Relaxed structures: AlB2N3

In AlB2N3, a fraction x of the Al atoms was replaced by In. Every composition used one cell of 12 atoms with 2 of these sites, and the atoms and the lattice relaxed.

AlB2N3 (Cm), relaxed in PBE (VASP):
{"group": "Cm", "cell": {"a": 13.076, "b": 2.695, "c": 7.43, "beta": 120.62}, "sites": [["Al", "2a", 0.3301, 0, 0.1485], ["Al", "2a", 0.4337, 0.5, 0.9039], ["B", "2a", 0.1142, 0.5, 0.9079], ["B", "2a", 0.1548, 0.5, 0.5289], ["B", "2a", 0.3154, 0, 0.5008], ["B", "2a", 0.4959, 0.5, 0.5603], ["N", "2a", 0.0447, 0, 0.8088], ["N", "2a", 0.1045, 0, 0.5306], ["N", "2a", 0.2272, 0.5, 0.0733], ["N", "2a", 0.2707, 0.5, 0.5303], ["N", "2a", 0.4175, 0, 0.4677], ["N", "2a", 0.4246, 0, 0.0391]]}
